Crystal record: NbRu2Pt (P-6m2)

This crystal was modelled from MoRu2Pt (P-6m2; itself made from Ru by substitution) by replacing Mo by Nb.

How was it computed?
PBEsol: plane-wave DFT (our DFT code), gave the structure
PET-OMat-S: machine-learned potential, relaxed for itself

Computing times, on virtual CPUs of a shared Intel Xeon (Granite Rapids) server
Method | k-points | One run
PBEsol (our DFT code) | 14×14×4 | 42 s on 1 CPU
PET-OMat-S | n/a | under 1 s on 1 CPU
One run is the wall time to compute the 4-atom cell from scratch, at fixed geometry with those k-points, plus any analysis of its bands, orbitals and charges, which differs between methods.

PBEsol: This metal's phonons change too much with the k-mesh or smearing to give. The plasma energy is the unscreened one, from the bands' slopes on the Fermi surface, which was sampled on a fine grid of its own, and not on the k-mesh. It is not the plasmon's energy, which is shifted by transitions between bands. Among metals that have been measured, Drude fits to optical data mostly come within 10% of such values for simple and noble metals. They are up to about 40% lower for transition metals and their compounds, and lower still for strongly correlated ones. The mean over directions is a root mean square. Spin-orbit coupling can matter with Pt: in tests on metals with 5d elements, it lowered the plasma energy by 5% typically and 17% at most. The product ρλ of resistivity and mean free path follows from the Fermi surface alone, which was sampled on a fine grid of its own, and not on the k-mesh. It assumes one mean free path λ for all electrons, and gives neither ρ nor λ by itself. The smaller it is, the less resistivity a thin film's or wire's surfaces add. As a guide to real films it is rough: among metals that have been measured, fits to resistivity against thickness match it for some, and are larger for most, at times tenfold. The mean over directions is a harmonic one. Spin-orbit coupling can matter with Pt: in tests on W and Pt, it raised ρλ by 10 to 25%.

Where are the atoms?
Hexagonal, P-6m2 (No. 187), with a = 2.767 Å, c = 8.890 Å
Nb 1f (2/3, 1/3, 1/2)
Ru 2g (0, 0, 0.248)
Pt 1e (2/3, 1/3, 0)

What does the calculation predict?
Property | PBEsol | PET-OMat-S
Formation energy (eV/atom) | 0.065 | 0.027
Volume per atom (Å³) | 14.74 | 15.29
Drude plasma energy (mean over directions), in eV | 5.55 | n/a
Resistivity times mean free path, ρλ (mean over directions), in 10⁻¹⁶ Ω m² | 6.78 | n/a

It has no band gap in PBEsol, and the states at the Fermi level are mainly Ru d and Pt d.

What is known of its stability?
At 0 K, PBEsol finds an imaginary vibration in a supercell of 128 atoms, which may only come from too few k-points, though PBEsol in the program VASP finds no imaginary vibration at the zone centre. In PBEsol it is unstable against its elements.